Relaxed structures: Sr2RuZnO6

In Sr2RuZnO6, every Ru atom was replaced by Fe or Os. Each began in the structure of Sr2RuZnO6, and the atoms and the lattice relaxed within its symmetry.

Sr2RuZnO6 (C2/m), spin-polarized, relaxed in PBEsol (VASP):
{"group": "C2/m", "cell": {"a": 9.596, "b": 5.529, "c": 5.616, "beta": 125.53}, "sites": [["O", "4i", 0.2407, 0.5, 0.8], ["O", "8j", 0.0318, 0.2573, 0.2928], ["Ru", "2d", 0, 0.5, 0.5], ["Sr", "4i", 0.2498, 0.5, 0.2531], ["Zn", "2a", 0, 0, 0]]}

Sr2FeZnO6 (Fm-3m), spin-polarized, relaxed in PBEsol (VASP):
{"group": "Fm-3m", "cell": {"a": 7.717}, "sites": [["Fe", "4b", 0, 0, 0.5], ["O", "24e", 0, 0, 0.2612], ["Sr", "8c", 0.25, 0.25, 0.25], ["Zn", "4a", 0, 0, 0]]}

Sr2OsZnO6 (C2/m), spin-polarized, relaxed in PBEsol (VASP):
{"group": "C2/m", "cell": {"a": 9.646, "b": 5.556, "c": 5.644, "beta": 125.51}, "sites": [["O", "4i", 0.2411, 0.5, 0.8039], ["O", "8j", 0.0338, 0.2567, 0.2944], ["Os", "2d", 0, 0.5, 0.5], ["Sr", "4i", 0.2499, 0.5, 0.2539], ["Zn", "2a", 0, 0, 0]]}
